Relaxed structures from a DFT study of Pt on Ga's site in Ga2O3 (C2/m)

They can include metastable forms and reference structures, such as a clean host or a free molecule. Learned potentials proposed many of the starting structures, and made any amorphous part.

A periodic cell (Ga31O48Pt, charge +2, net moment 1 μB), relaxed in DD-RSH-CAM:
80
Lattice="7.5168 1.5199 -5.6385 -6.1282 7.5993 -0.0024 4.7396 7.5993 5.6432" pbc="T T T"
O 3.429 6.086 -5.278
Ga 5.315 3.016 -4.6
Ga 5.316 6.011 -4.61
O 7.225 3.017 -4.285
O 1.095 7.591 -4.26
Ga 8.206 4.522 -3.987
Ga 2.077 6.074 -3.988
Ga 2.044 9.105 -3.942
O 5.023 7.587 -3.468
O 5.014 1.497 -3.43
O 5.001 4.539 -3.439
O 2.522 3.047 -2.214
O 2.484 6.09 -2.2
O 8.635 7.603 -2.188
O 2.492 9.111 -2.183
O 2.513 12.156 -2.212
Ga 5.437 4.551 -1.661
Ga -0.667 6.076 -1.677
Ga -0.672 9.117 -1.672
Ga 5.447 7.595 -1.648
Ga 5.436 10.637 -1.647
O 6.434 9.118 -1.463
O 0.28 4.557 -1.357
O 6.41 6.075 -1.38
O 0.282 10.632 -1.355
O 6.404 12.158 -1.388
O 0.248 7.597 -1.191
Ga 2.147 1.56 -1.089
Ga 2.198 4.561 -1.062
Ga 8.316 6.062 -1.024
Ga 2.217 7.598 -1.034
Ga 8.327 9.113 -1.005
Ga 2.202 10.651 -1.046
O 4.081 4.558 -0.371
O -2.059 6.091 -0.361
O 4.095 7.601 -0.378
O -2.061 9.103 -0.36
O 10.206 9.116 -0.365
O 4.086 10.628 -0.378
O 4.072 13.675 -0.366
O 2.043 3.029 0.361
O 2.057 6.088 0.37
O -4.059 7.594 0.414
O 8.166 7.599 0.371
O 2.055 9.111 0.373
O 8.17 10.638 0.362
O 2.044 12.153 0.366
Ga 3.96 6.103 1.042
Pt -2.196 7.597 0.957
Ga 3.961 9.125 1.042
Ga -2.207 10.705 1.031
Ga 3.932 12.159 1.043
Ga 3.928 15.186 1.028
O 5.861 9.124 1.343
O -0.281 4.539 1.357
O 5.851 6.097 1.371
O -0.282 7.596 1.372
O -0.288 10.656 1.362
O 5.839 12.159 1.36
Ga 0.696 12.186 1.649
Ga 0.817 5.936 1.691
Ga 6.833 7.612 1.675
Ga 0.812 9.257 1.69
Ga 6.822 10.649 1.65
O 3.596 4.585 2.201
O 3.618 7.61 2.194
O -2.498 9.125 2.171
O 3.604 10.636 2.194
O 3.617 13.684 2.211
O 1.119 9.107 3.449
O 1.126 12.146 3.431
O 1.099 15.201 3.47
Ga 4.029 7.602 3.976
Ga 4.031 10.644 3.973
Ga -2.101 12.158 3.983
O 5.006 9.122 4.278
O -1.125 13.68 4.286
Ga 0.792 10.637 4.613
Ga 0.758 13.638 4.551
O 2.687 10.645 5.269

A periodic cell (Ga31O48Pt, charge +1), relaxed in DD-RSH-CAM:
80
Lattice="7.5168 1.5199 -5.6385 -6.1282 7.5993 -0.0024 4.7396 7.5993 5.6432" pbc="T T T"
O 3.436 6.088 -5.275
Ga 5.316 3.023 -4.603
Ga 5.327 6.022 -4.606
O 7.229 3.033 -4.278
O 1.1 7.595 -4.274
Ga 8.212 4.549 -3.98
Ga 2.084 6.078 -3.983
Ga 2.051 9.114 -3.948
O 5.032 7.587 -3.456
O 5.006 1.508 -3.44
O 5.001 4.544 -3.438
O 2.515 3.046 -2.203
O 2.505 6.086 -2.199
O 8.643 7.59 -2.19
O 2.511 9.115 -2.188
O 2.513 12.151 -2.204
Ga 5.436 4.554 -1.66
Ga -0.663 6.079 -1.684
Ga -0.668 9.115 -1.68
Ga 5.449 7.6 -1.644
Ga 5.446 10.632 -1.645
O 0.281 4.556 -1.361
O 6.41 6.075 -1.375
O 6.418 9.117 -1.374
O 0.282 10.635 -1.362
O 6.408 12.159 -1.379
O 0.28 7.598 -1.336
Ga 2.153 1.549 -1.076
Ga 2.196 4.569 -1.043
Ga 8.323 6.071 -1.036
Ga 2.203 7.599 -1.026
Ga 8.327 9.113 -1.037
Ga 2.199 10.641 -1.033
O 4.086 4.555 -0.369
O -2.044 6.085 -0.369
O 4.091 7.598 -0.373
O -2.045 9.11 -0.367
O 10.208 9.117 -0.365
O 4.09 10.634 -0.374
O 4.081 13.674 -0.366
O 2.049 3.028 0.367
O 2.046 6.077 0.373
O -4.086 7.597 0.389
O 8.168 7.597 0.375
O 2.046 9.119 0.375
O 8.171 10.64 0.37
O 2.045 12.155 0.366
Ga 3.939 6.094 1.045
Pt -2.192 7.595 0.953
Ga 3.939 9.124 1.044
Ga -2.191 10.693 1.035
Ga 3.936 12.158 1.038
Ga 3.927 15.19 1.031
O -0.283 4.55 1.36
O 5.847 6.082 1.373
O -0.261 7.597 1.404
O 5.849 9.121 1.372
O -0.285 10.643 1.361
O 5.846 12.161 1.364
Ga 0.713 6.052 1.673
Ga 6.825 7.602 1.668
Ga 0.713 9.141 1.672
Ga 6.822 10.643 1.657
Ga 0.697 12.162 1.653
O 3.611 4.572 2.204
O 3.617 7.605 2.198
O -2.486 9.125 2.182
O 3.618 10.643 2.196
O 3.614 13.678 2.201
O 1.128 9.119 3.447
O 1.126 12.153 3.436
O 1.105 15.199 3.46
Ga 4.028 7.6 3.976
Ga 4.035 10.643 3.973
Ga -2.096 12.157 3.982
O 5.005 9.12 4.28
O -1.122 13.68 4.28
Ga 0.801 10.631 4.601
Ga 0.766 13.65 4.564
O 2.693 10.645 5.271

A periodic cell (Ga31O48Pt, charge -1), relaxed in DD-RSH-CAM:
80
Lattice="7.5168 1.5199 -5.6385 -6.1282 7.5993 -0.0024 4.7396 7.5993 5.6432" pbc="T T T"
O 3.417 6.008 -5.299
Ga 5.361 2.983 -4.629
Ga 5.277 6.001 -4.517
O 7.283 3.028 -4.267
O 1.164 7.606 -4.267
Ga 8.213 4.568 -3.951
Ga 2.143 9.12 -3.958
Ga 2.155 6.099 -3.931
O 5.063 1.489 -3.469
O 5.012 4.406 -3.434
O 4.606 7.037 -3.157
O 2.35 3.118 -2.244
O 8.675 7.586 -2.155
O 2.524 9.121 -2.17
O 2.571 12.173 -2.187
O 2.317 6.085 -2.122
Ga 5.433 4.572 -1.662
Ga -0.66 9.199 -1.694
Ga 5.439 10.609 -1.704
Ga -0.699 6.111 -1.625
Ga 5.385 7.521 -1.639
O 6.377 9.06 -1.416
O 0.36 10.689 -1.374
O 6.418 12.128 -1.382
O 0.218 4.574 -1.292
O 6.458 6.054 -1.297
O 0.234 7.654 -1.296
Ga 2.233 1.578 -1.092
Ga 2.142 4.575 -1
Ga 8.344 6.075 -1.006
Ga 2.167 7.615 -0.993
Ga 8.305 9.104 -1.028
Ga 2.234 10.659 -1.03
O -2.082 9.596 -0.653
O 4.078 4.674 -0.382
O 10.24 9.106 -0.37
O 4.113 10.64 -0.378
O 4.12 13.688 -0.353
O -2.059 6.002 -0.327
O 4.064 7.614 -0.309
O -4.079 7.618 0.337
O 2.012 3.116 0.384
O 2.029 6.095 0.431
O 8.197 7.602 0.386
O 2.056 9.138 0.397
O 8.156 10.591 0.353
O 2.092 12.172 0.4
Ga 3.936 6.1 1.049
Pt -2.161 7.583 0.992
Ga 3.947 9.116 1.048
Ga -2.173 10.685 0.959
Ga 3.987 15.183 1.043
Ga 3.969 12.174 1.059
O 5.859 9.115 1.346
O -0.252 10.663 1.345
O 5.863 12.207 1.336
O -0.321 4.558 1.449
O 5.866 6.097 1.398
O -0.214 7.593 1.465
Ga 6.793 10.665 1.619
Ga 0.704 6.054 1.718
Ga 6.851 7.611 1.669
Ga 0.704 9.141 1.678
Ga 0.715 12.177 1.661
O 3.66 4.575 2.197
O 3.636 7.61 2.229
O -2.478 9.205 2.156
O 3.665 10.643 2.207
O 3.647 13.691 2.226
O 1.14 12.154 3.442
O 1.157 15.208 3.446
O 1.123 9.115 3.457
Ga 4.077 7.593 3.995
Ga 4.057 10.634 3.999
Ga -2.058 12.138 3.974
O 5.044 9.115 4.284
O -1.082 13.666 4.279
Ga 0.809 10.626 4.611
Ga 0.818 13.668 4.603
O 2.7 10.587 5.28

A periodic cell (Ga31O48Pt, net moment 1 μB), relaxed in DD-RSH-CAM:
80
Lattice="7.5168 1.5199 -5.6385 -6.1282 7.5993 -0.0024 4.7396 7.5993 5.6432" pbc="T T T"
O 3.417 6.053 -5.293
Ga 5.33 3.015 -4.619
Ga 5.309 6.017 -4.573
O 7.245 3.032 -4.274
O 1.117 7.602 -4.275
Ga 8.218 4.553 -3.974
Ga 2.098 6.085 -3.979
Ga 2.087 9.116 -3.963
O 5.023 1.504 -3.464
O 4.998 4.493 -3.435
O 4.874 7.372 -3.336
O 2.451 3.081 -2.23
O 2.443 6.087 -2.185
O 8.658 7.584 -2.182
O 2.513 9.115 -2.189
O 2.54 12.154 -2.201
Ga 5.442 4.556 -1.661
Ga -0.69 6.091 -1.662
Ga -0.676 9.156 -1.695
Ga 5.44 10.621 -1.674
Ga 5.428 7.553 -1.63
O 6.401 9.091 -1.392
O 0.321 10.654 -1.383
O 6.411 12.145 -1.388
O 0.257 4.566 -1.348
O 6.437 6.053 -1.329
O 0.253 7.621 -1.328
Ga 2.191 1.564 -1.082
Ga 2.173 4.573 -1.036
Ga 8.336 6.067 -1.029
Ga 2.184 7.603 -1.022
Ga 8.318 9.11 -1.045
Ga 2.214 10.642 -1.035
O -2.067 9.332 -0.502
O 4.083 4.601 -0.381
O -2.054 6.036 -0.354
O 10.218 9.113 -0.375
O 4.101 10.629 -0.374
O 4.099 13.674 -0.368
O 4.077 7.596 -0.345
O 2.025 3.068 0.359
O 2.034 6.084 0.382
O -4.096 7.609 0.353
O 8.18 7.595 0.374
O 2.049 9.124 0.376
O 8.165 10.624 0.356
O 2.064 12.157 0.376
Ga 3.939 6.093 1.037
Pt -2.2 7.584 0.979
Ga 3.942 9.117 1.041
Ga -2.182 10.679 0.986
Ga 3.946 12.16 1.041
Ga 3.948 15.189 1.024
O -0.269 10.645 1.349
O 5.846 12.174 1.346
O -0.291 4.549 1.395
O 5.854 6.085 1.383
O -0.254 7.59 1.441
O 5.852 9.114 1.361
Ga 6.811 10.649 1.634
Ga 0.709 6.054 1.682
Ga 6.837 7.602 1.664
Ga 0.708 9.131 1.667
Ga 0.703 12.163 1.652
O 3.629 4.568 2.187
O 3.619 7.603 2.205
O -2.5 9.17 2.175
O 3.633 10.639 2.199
O 3.627 13.683 2.203
O 1.128 9.121 3.446
O 1.129 12.152 3.433
O 1.127 15.199 3.448
Ga 4.048 7.598 3.979
Ga 4.041 10.64 3.984
Ga -2.083 12.147 3.967
O 5.021 9.12 4.273
O -1.109 13.672 4.27
Ga 0.8 10.632 4.603
Ga 0.787 13.658 4.582
O 2.695 10.625 5.279

A periodic cell (Ga31O48Pt, charge +3, net moment 2 μB), relaxed in HSE06:
80
Lattice="7.5168 1.5199 -5.6385 -6.1282 7.5993 -0.0024 4.7396 7.5993 5.6432" pbc="T T T"
O 3.424 6.109 -5.301
Ga 5.289 3.024 -4.602
Ga 5.306 6.002 -4.61
O 7.199 3.034 -4.273
O 1.063 7.599 -4.247
Ga 8.193 4.541 -3.981
Ga 2.071 6.086 -4.01
Ga 2.007 9.113 -3.935
O 4.989 7.602 -3.462
O 4.949 1.509 -3.426
O 4.939 4.546 -3.442
O 2.555 3.064 -2.204
O 2.515 6.123 -2.225
O 8.673 7.607 -2.21
O 2.554 9.138 -2.198
O 2.568 12.145 -2.219
Ga 5.436 4.562 -1.684
Ga -0.669 6.086 -1.68
Ga -0.692 9.135 -1.685
Ga 5.442 7.594 -1.63
O 6.447 9.115 -1.482
Ga 5.477 10.639 -1.48
O 0.285 4.57 -1.355
O 6.421 6.079 -1.407
O 0.275 10.64 -1.358
O 6.408 12.179 -1.421
O 0.256 7.619 -1.211
Ga 2.139 1.574 -1.096
Ga 2.199 4.602 -1.091
Ga 8.323 6.07 -1.038
Ga 2.238 7.62 -1.041
Ga 8.346 9.114 -1.027
Ga 2.191 10.659 -1.039
O 4.083 4.587 -0.395
O 4.101 7.615 -0.36
O 4.065 13.676 -0.353
O -2.04 6.127 -0.326
O -2.053 9.115 -0.332
O 10.203 9.127 -0.349
O 4.073 10.635 -0.331
O 2.054 6.093 0.342
O 8.146 10.649 0.342
O 2.052 2.998 0.384
O -4.072 7.592 0.426
O 8.149 7.605 0.354
O 2.042 9.121 0.356
O 2.022 12.155 0.355
Pt -2.212 7.607 0.979
Ga -2.203 10.791 0.955
Ga 3.9 15.197 1.031
Ga 3.942 6.133 1.055
Ga 3.937 9.141 1.081
Ga 3.905 12.176 1.074
O -0.291 7.585 1.316
O 5.851 9.136 1.348
O -0.301 4.554 1.364
O 5.835 6.098 1.38
O -0.331 10.631 1.38
O 5.827 12.165 1.36
Ga 0.682 12.175 1.648
Ga 0.796 5.976 1.666
Ga 6.832 7.616 1.676
Ga 0.782 9.206 1.674
Ga 6.83 10.658 1.664
O 3.554 4.593 2.191
O 3.562 7.624 2.207
O -2.445 9.076 2.2
O 3.555 10.653 2.214
O 3.563 13.701 2.225
O 1.143 9.113 3.434
O 1.161 12.157 3.42
O 1.122 15.211 3.478
Ga 4.012 7.613 3.981
Ga 4.025 10.654 3.98
Ga -2.136 12.172 3.972
O 5.005 9.13 4.28
O -1.14 13.686 4.281
Ga 0.741 13.641 4.532
Ga 0.809 10.645 4.592
O 2.686 10.656 5.275
